Orthorhombic ScBN2 from first principles

This crystal was modelled from AlBN2 (Pmc21; itself made from BN by substitution) by replacing Al by Sc.

Our DFT code relaxed the cell in PBEsol, with our DFT code's soft PAW datasets, plane waves to 420 eV, Gaussian smearing of 0.02 eV. That geometry also served for G0W0@PBE (VASP). A copy was also relaxed with the machine-learned potential MACE-MPA-0.

Computing times, on virtual CPUs of a shared Intel Xeon (Granite Rapids) server
Method | k-points | One run
PBEsol (our DFT code) | 9×5×6 | 35 s on 1 CPU
r2SCAN (our DFT code) | 9×5×6 | 29 s on 1 CPU
G0W0@PBE (VASP) | 4×3×3 | not given
MACE-MPA-0 | n/a | under 1 s on 1 CPU
One run is the wall time to compute the 8-atom cell from scratch, at fixed geometry with those k-points, plus any analysis of its bands, orbitals and charges, which differs between methods.

A machine-learned potential finds that this structure, once disturbed, distorts and gains at least 293 meV per atom. The G0W0@PBE k-mesh misses a band edge, which was reached by a step of 0.15 eV along the PBEsol bands.

data_ScBN2
_symmetry_space_group_name_H-M 'Pmc21'
_symmetry_Int_Tables_number 26
_cell_length_a 3
_cell_length_b 5.608
_cell_length_c 4.511
_cell_angle_alpha 90
_cell_angle_beta 90
_cell_angle_gamma 90
loop_
_atom_site_label
_atom_site_fract_x
_atom_site_fract_y
_atom_site_fract_z
B1 0.5 0.1417 0.0077
N1 0 0.6935 0.4444
N2 0.5 0.0896 0.3357
Sc1 0 0.3101 0.4622

Property | Method and value
Band gap (eV) | PBEsol gives 1.24, G0W0@PBE gives 2.58
Formation energy (eV/atom) | PBEsol gives −1.146, MACE-MPA-0 gives −1.062
Volume per atom (Å³) | PBEsol gives 9.49, MACE-MPA-0 gives 9.85
Harmonic-mean electron mass (m_e) | PBEsol gives 0.909
Harmonic-mean hole mass (m_e) | PBEsol gives 0.69
Long-wavelength refractive index | PBEsol gives 2.72

In PBEsol the gap is indirect; the valence edge is mainly N p; the conduction edge is mainly Sc d.

At 0 K, PBEsol finds it unstable, with imaginary vibration at the zone centre (down to 373i cm⁻¹).